Computed properties of Sr2ScSbO6 (Fm-3m)

This crystal was derived from Ba2ScSbO6 (Fm-3m) by replacing Ba by Sr.

Method
We optimised the atoms and lattice with plane-wave r2SCAN in our DFT code, keeping the symmetry. We then ran the hybrid HSE06 (our DFT code) on the result. For comparison we relaxed it with PBEsol (our DFT code).

Computing times, on virtual CPUs of a shared AMD EPYC server
Method | k-points | One run
r2SCAN (our DFT code) | 5×5×5 | 13 s on 1 CPU
PBEsol (our DFT code) | 5×5×5 | 9.9 s on 1 CPU
r2SCAN+D3(BJ) (our DFT code) | 5×5×5 | 8.8 s on 1 CPU
HSE06 (our DFT code) | 3×3×3 | 23 s on 1 CPU
DSH (VASP) | 3×3×3 | not given
HSE06+BSE (VASP) | 5×5×5 | not given
One run is the wall time to compute the 10-atom cell from scratch, at fixed geometry with those k-points, plus any analysis of its bands, orbitals and charges, which differs between methods. One run of DSH (VASP) leaves out the run for its permittivity. The time of a method with +BSE in its name includes its semilocal bands and screening, but not the run whose gap it borrows.

A machine-learned potential finds that this structure, once disturbed, distorts and gains at least 19 meV per atom. Spin-orbit coupling is left out of the properties listed below, though the crystal holds Sb.

Structure
The crystal is cubic (Fm-3m). Its primitive cell in JSON:
{"lattice_angstrom": [[-2.8515, -2.8515, 4.0326], [-2.8515, 2.8515, 4.0326], [-5.703, 0.0, 0.0]], "species": ["O", "O", "O", "O", "O", "O", "Sc", "Sb", "Sr", "Sr"], "fractional": [[0.7439, 0.2561, 0.2561], [0.2561, 0.7439, 0.7439], [0.2561, 0.7439, 0.2561], [0.7439, 0.2561, 0.7439], [0.2561, 0.2561, 0.7439], [0.7439, 0.7439, 0.2561], [0.0, 0.0, 0.0], [0.5, 0.5, 0.5], [0.25, 0.25, 0.25], [0.75, 0.75, 0.75]]}

Properties
Property | Method and value
Band gap (eV) | r2SCAN gives 4.68, HSE06 gives 5.82, PBEsol gives 3.94
Formation energy (eV/atom) | r2SCAN gives −2.955, PBEsol gives −2.764
Volume per atom (Å³) | r2SCAN gives 13.12, PBEsol gives 13.02
Mean static permittivity | r2SCAN gives 32.6, PBEsol gives 44.9

In r2SCAN the valence edge is mainly O p; the conduction edge is mainly Sc d and Sb s. Excitons were added by the Bethe-Salpeter equation (HSE06+BSE, in VASP), on PBEsol bands moved rigidly to the gap of HSE06. In tests, such excitons' binding energies lay up to 35% above those of published calculations. The ions are held still. In a polar crystal their screening weakens the real binding, at times severalfold if it is well under 1 eV. The equation's k-mesh and limited bands can put its refractive index 5% off, or 10% near the absorption edge. HSE06's gap is often 1 to 3 eV too narrow in a wide-gap crystal, and about 1 eV in a thin film, which puts the excitons too low by as much, and an index up to 15% too high. In HSE06+BSE, the lowest direct exciton's binding energy is 0.54 eV and the mean refractive index at 589 nm is 2.06. The binding energy counts from the smallest direct gap, and that exciton is dark or weak.

Stability
At 0 K, r2SCAN finds it unstable, with imaginary vibration at the zone centre (down to 137i cm⁻¹).